Magnetic moments of Li6Fe5CoO12 (C2/m)

The starting structure is Materials Project mp-763920.

VASP relaxed the atoms and the lattice in PBE+U, with PBE PAW potentials (Li_sv, O, Fe_pv, Co), a 520 eV cutoff, Gaussian smearing of 0.05 eV, U = 5.3 eV on Fe d, U = 3.32 eV on Co d and 5×5×2 k-points along the computed cell's own vectors. r2SCAN was run once at that geometry, with no U, from the same starting spins. The spins are collinear and spin–orbit coupling is left out, so no moment has an orbital part. An atom's moment is the part within a sphere round it, so the atoms' moments needn't add up to the cell's. In a test, such moments on V to Ni lay typically 0.2 to 0.4 μB from measured ordered moments. In a test, a search of spin orders like the one below ended with antiparallel spins for three in four known antiferromagnets, and with parallel ones for seven in eight ferromagnets.

Computing times, on virtual CPUs of a shared server
Method | k-points | Work | Runs | Total CPU time
PBE+U (VASP) | 5×5×2 | 1 cell of 24 atoms, relaxed | 31 | 22 h
r2SCAN (VASP) | 5×5×2 | 1 cell of 24 atoms, fixed geometry | 1 | 78 min
A total includes any relaxation, mostly from another method's geometry, and further runs for band edges, spin states, other properties or references, whose cells and meshes can differ.

The PBE+U formation energy is against the pure elements, each relaxed by the same method but with no U on Fe or Co. It includes the fitted corrections of Wang et al. (2021) that the Materials Project uses: −0.687 eV for each O, −2.256 eV for each Fe and −1.638 eV for each Co. In a test on known compounds, such values lay typically 0.05 eV per atom from measured enthalpies, and over 0.18 in one case of ten. It doesn't show whether the crystal is stable against other compounds.

The crystal is monoclinic (C2/m). Its 24-atom cell in fractional coordinates:
a, b, c = 5.087, 5.087, 10.099 Å; α, β, γ = 94.68°, 94.68°, 120.04°
Li 0.243 0.923 0.7581
Li 0.923 0.243 0.7581
Li 0.3974 0.3974 0.2418
Li 0.6026 0.6026 0.7582
Li 0.077 0.757 0.2419
Li 0.757 0.077 0.2419
O 0.1283 0.1283 0.3838
O 0.2852 0.2852 0.8902
O 0.2046 0.5378 0.6161
O 0.5378 0.2046 0.6161
O 0.9644 0.6436 0.8901
O 0.6436 0.9644 0.8901
O 0.3564 0.0356 0.1099
O 0.0356 0.3564 0.1099
O 0.4622 0.7954 0.3839
O 0.7954 0.4622 0.3839
O 0.7148 0.7148 0.1098
O 0.8717 0.8717 0.6162
Fe 0.5 0.5 0.5
Fe 0.6667 0.3333 0
Fe 0.3333 0.6667 0
Fe 0.1673 0.8327 0.5
Fe 0.8327 0.1673 0.5
Co 0 0 0

Spin moments in μB, in the same order of atoms:
PBE+U: 0.00 0.00 0.00 0.00 0.00 0.00 0.28 −0.18 0.29 0.29 −0.18 −0.18 −0.18 −0.18 0.29 0.29 −0.18 0.28 4.26 −4.28 −4.28 4.26 4.26 −0.02
r2SCAN: 0.00 0.00 0.00 0.00 0.00 0.00 0.35 −0.23 0.36 0.36 −0.23 −0.23 −0.23 −0.23 0.36 0.36 −0.23 0.35 4.10 −4.11 −4.11 4.10 4.10 −0.04

Property | Method and value
Net spin moment of the 24-atom cell | PBE+U gives 5.00 μB, r2SCAN gives 4.99 μB
Formation energy | PBE+U gives −1.885 eV/atom
Volume | PBE+U gives 9.30 Å³ per atom

In PBE+U the state given has antiparallel spins that don't cancel, and a gap at the computed k-points. Its spins started with sizes of 5 μB on Fe. The crystal was first relaxed from a start with parallel spins, and two other patterns of signs were then tried at that geometry. The lower lay 4 meV per atom of Fe below the first state, so it was relaxed in its turn and is the one given. The first had parallel spins, with a net moment of 25.00 μB for this cell. So small a difference leaves the true order open. The same was done from high starting moments on Co, which ended 16 meV per atom higher, with up to 2.0 μB on Co. The relaxation kept the symmetry of the atoms and their starting spins. Any distortions of under 0.02 Å were then averaged out.